Crystal record: IrCu3 (Fm-3m)

IrCu3 was derived from CoCu3 (Fm-3m; itself made from Cu3Al by substitution) by replacing Co by Ir.

How was it computed?
Our DFT code relaxed the cell in PBE, with our DFT code's soft PAW datasets, plane waves to 420 eV, Gaussian smearing of 0.1 eV. A copy was also relaxed with the machine-learned potential PET-OMat-S, r2SCAN (VASP) and LDA (GPAW).

Computing times, on virtual CPUs of a shared Intel Xeon (Granite Rapids) server
Method | k-points | One run
PBE (our DFT code) | 11×11×11 | 17 s on 1 CPU
LDA (GPAW) | 11×11×11 | not given
r2SCAN (VASP) | 11×11×11 | not given
HSE06 (our DFT code) | 6×6×6 | 72 s on 1 CPU
PET-OMat-S | n/a | under 1 s on 1 CPU
One run is the wall time to compute the 4-atom cell from scratch, at fixed geometry with those k-points, plus any analysis of its bands, orbitals and charges, which differs between methods.

A machine-learned potential finds that this structure, once disturbed, distorts and gains at least 36 meV per atom.

Where are the atoms?
The crystal is cubic (Fm-3m). Its primitive cell in POSCAR format:
IrCu3
1.0
0 2.9432 2.9432
2.9432 0 2.9432
2.9432 2.9432 0
Ir Cu
1 3
Direct
0 0 0
0.5 0.5 0.5
0.25 0.25 0.25
0.75 0.75 0.75

What does the calculation predict?
Formation energy (eV/atom): PBE gives 0.190, PET-OMat-S gives 0.179, r2SCAN gives 0.171, LDA gives 0.215
Volume per atom (Å³): PBE gives 12.75, PET-OMat-S gives 12.67, r2SCAN gives 12.36, LDA gives 11.82
Highest TO phonon at Γ (cm⁻¹): PBE gives 212, PET-OMat-S gives 213, r2SCAN gives 222, LDA gives 233

It has no band gap in PBE.

What is known of its stability?
At 0 K, PBE finds it unstable against strain, though r2SCAN finds no imaginary vibration at the zone centre. In PBE it is unstable against its elements.